Relaxed structures: In3Al2P2As3

In In3Al2P2As3, one In atom in 9 (next to 1 As and 3 P) was replaced by Ge, Cd or Pb. All runs used one cell of 30 atoms, in which the atoms and the lattice relaxed.

In3Al2P2As3 (Cm), relaxed in PBE (GPAW):
{"group": "Cm", "cell": {"a": 7.224, "b": 4.172, "c": 17.246, "beta": 98.03}, "sites": [["Al", "2a", 0.3485, 0.5, 0.545], ["Al", "2a", 0.4512, 0, 0.3541], ["As", "2a", 0.0029, 0, 0.0083], ["As", "2a", 0.0981, 0.5, 0.7946], ["As", "2a", 0.2996, 0.5, 0.3995], ["In", "2a", 0.0545, 0, 0.1637], ["In", "2a", 0.15, 0.5, 0.9497], ["In", "2a", 0.2451, 0, 0.7357], ["P", "2a", 0.1951, 0, 0.5844], ["P", "2a", 0.405, 0, 0.2151]]}

Ge substituting for In (next to 1 As and 3 P) in In3Al2P2As3 (Cm), 1 in 9, relaxed in PBE (GPAW):
30
Lattice="-0.0016 7.2156 -0.0014 -6.2513 3.6092 -0.0027 -2.0782 1.1998 17.0419" pbc="T T T"
As -6.255 3.611 0.13
As -4.172 7.219 0.13
As -2.09 3.611 0.278
In -6.251 3.609 2.768
Ge -2.08 3.606 2.831
In -4.169 7.217 2.768
P -4.093 2.45 3.628
P -2.086 5.927 3.628
P -6.322 6.055 3.633
Al -4.144 2.416 6.02
Al -6.266 6.022 6.024
Al -2.082 5.988 6.02
As -4.175 4.815 6.789
As -6.237 8.425 6.782
As -2.083 8.403 6.783
Al -4.169 4.812 9.279
Al -6.247 8.421 9.274
Al -2.084 8.413 9.275
P -2.081 3.606 9.945
P -4.167 7.218 9.953
P -6.253 10.823 9.951
In -2.075 3.603 12.536
In -4.161 7.215 12.541
In -6.247 10.819 12.54
As -4.16 2.41 13.555
As -6.24 6.007 13.552
As -2.084 6.005 13.555
In -4.165 2.428 16.206
In -6.23 6.002 16.204
In -2.103 6 16.206

Cd substituting for In (next to 1 As and 3 P) in In3Al2P2As3 (Cm), 1 in 9, relaxed in PBE (GPAW):
30
Lattice="0.0049 7.1981 0.0075 -6.2264 3.5948 0.015 -2.1062 1.216 17.1833" pbc="T T T"
As -2.062 3.591 0.199
As -4.139 7.192 0.182
As -6.214 10.787 0.19
Cd -2.085 3.604 2.869
In -4.157 7.202 2.875
In -6.232 10.797 2.883
P -4.155 2.4 3.712
P -6.228 5.996 3.718
P -2.077 5.999 3.712
Al -6.236 6.001 6.081
Al -2.092 6.023 6.073
Al -4.179 9.599 6.08
As -2.094 1.217 6.869
As -4.161 4.803 6.873
As -6.249 8.4 6.884
Al -2.092 1.211 9.344
Al -4.164 4.805 9.349
Al -6.243 8.402 9.359
P -6.24 3.604 10.038
P -2.09 3.607 10.039
P -4.163 7.203 10.038
In -6.244 3.611 12.612
In -2.1 3.612 12.612
In -4.171 7.203 12.612
As -6.245 6.006 13.676
As -2.083 6.012 13.664
As -4.164 9.597 13.671
In -4.181 2.438 16.323
In -6.234 6 16.338
In -2.123 6.002 16.323

Pb substituting for In (next to 1 As and 3 P) in In3Al2P2As3 (Cm), 1 in 9, spin-polarized, relaxed in PBE (GPAW):
30
Lattice="0 7.2556 -0.0008 -6.2835 3.6278 -0.0016 -2.0913 1.2074 17.2298" pbc="T T T"
As -6.284 3.63 0.145
As -4.191 7.255 0.145
In -6.283 3.629 2.818
Pb -2.094 3.628 2.773
In -4.19 7.255 2.818
P -6.2 5.998 3.773
P -2.094 6.144 3.771
P -4.273 9.625 3.77
Al -6.267 6.037 6.148
Al -2.093 6.064 6.146
Al -4.204 9.664 6.145
As -2.094 1.222 6.916
As -4.176 4.829 6.911
As -6.294 8.458 6.914
Al -2.094 1.215 9.408
Al -4.183 4.834 9.399
Al -6.288 8.462 9.406
P -6.28 3.629 10.068
P -2.097 3.629 10.085
P -4.189 7.252 10.068
In -6.271 3.628 12.657
In -2.097 3.629 12.67
In -4.183 7.245 12.657
As -6.287 6.048 13.659
As -2.078 6.053 13.661
As -4.186 9.657 13.661
In -6.313 6.063 16.312
In -2.058 6.067 16.314
In -4.188 9.632 16.314
As -4.185 4.835 17.19
